Relaxed structures: SiC

A uniaxial stress strained SiC along [0001]. Positive strain is tensile. The atoms and the rest of the lattice relaxed, so that the only stress is the imposed one.

SiC (P63mc), -1.6% uniaxial strain along [0001], relaxed in PBEsol (VASP):
{"group": "P6_3mc", "cell": {"a": 3.085, "c": 9.92}, "sites": [["C", "2a", 0, 0, 0.5], ["C", "2b", "1/3", "2/3", 0.2492], ["Si", "2a", 0, 0, 0.1885], ["Si", "2b", "1/3", "2/3", 0.4383]]}

SiC (P63mc), -2.4% uniaxial strain along [0001], other dimensions held, relaxed in PBEsol (VASP):
{"group": "P6_3mc", "cell": {"a": 3.08, "c": 9.839}, "sites": [["C", "2a", 0, 0, 0.4997], ["C", "2b", "1/3", "2/3", 0.249], ["Si", "2a", 0, 0, 0.1887], ["Si", "2b", "1/3", "2/3", 0.4385]]}
